Relaxed structures: Ag4Co

A uniaxial stress strained Ag4Co along [100]. Positive strain is tensile. The atoms and the rest of the lattice relaxed, so that the only stress is the imposed one.

Ag4Co (Ibam), -0.75% uniaxial strain along [100], spin-polarized, relaxed in PBEsol:
{"group": "Ibam", "cell": {"a": 5.429, "b": 12.482, "c": 4.67}, "sites": [["Ag", "8j", 0.1334, 0.4062, 0.5], ["Ag", "8j", 0.1492, 0.1853, 0.5], ["Co", "4a", 0, 0, 0.25]]}

Ag4Co (Ibam), -0.75% uniaxial strain along [100], spin-polarized, relaxed in r2SCAN:
{"group": "Ibam", "cell": {"a": 5.492, "b": 12.663, "c": 4.756}, "sites": [["Ag", "8j", 0.1309, 0.405, 0], ["Ag", "8j", 0.1475, 0.1849, 0], ["Co", "4a", 0, 0, 0.25]]}

Ag4Co (Ibam), +0.75% uniaxial strain along [100], spin-polarized, relaxed in PBEsol:
{"group": "Ibam", "cell": {"a": 5.511, "b": 12.418, "c": 4.639}, "sites": [["Ag", "8j", 0.1349, 0.407, 0.5], ["Ag", "8j", 0.1511, 0.1851, 0.5], ["Co", "4a", 0, 0, 0.25]]}

Ag4Co (Ibam), +0.75% uniaxial strain along [100], spin-polarized, relaxed in r2SCAN:
{"group": "Ibam", "cell": {"a": 5.575, "b": 12.595, "c": 4.725}, "sites": [["Ag", "8j", 0.1326, 0.4058, 0.5], ["Ag", "8j", 0.1498, 0.1848, 0.5], ["Co", "4a", 0, 0, 0.25]]}

Ag4Co (Ibam), +1.5% uniaxial strain along [100], spin-polarized, relaxed in PBEsol:
{"group": "Ibam", "cell": {"a": 5.552, "b": 12.386, "c": 4.624}, "sites": [["Ag", "8j", 0.1356, 0.4074, 0.5], ["Ag", "8j", 0.1519, 0.1851, 0.5], ["Co", "4a", 0, 0, 0.25]]}

Ag4Co (Ibam), +1.5% uniaxial strain along [100], spin-polarized, relaxed in r2SCAN:
{"group": "Ibam", "cell": {"a": 5.617, "b": 12.564, "c": 4.709}, "sites": [["Ag", "8j", 0.1334, 0.4063, 0.5], ["Ag", "8j", 0.1509, 0.1848, 0.5], ["Co", "4a", 0, 0, 0.25]]}

Ag4Co (Ibam), +1.5% uniaxial strain along [100], other dimensions held, spin-polarized, relaxed in PBEsol:
{"group": "Ibam", "cell": {"a": 5.552, "b": 12.449, "c": 4.654}, "sites": [["Ag", "8j", 0.1354, 0.4072, 0.5], ["Ag", "8j", 0.1514, 0.1848, 0.5], ["Co", "4a", 0, 0, 0.25]]}

Ag4Co (Ibam), +1.5% uniaxial strain along [100], other dimensions held, spin-polarized, relaxed in r2SCAN:
{"group": "Ibam", "cell": {"a": 5.617, "b": 12.629, "c": 4.741}, "sites": [["Ag", "8j", 0.1332, 0.4059, 0.5], ["Ag", "8j", 0.1502, 0.1845, 0.5], ["Co", "4a", 0, 0, 0.25]]}
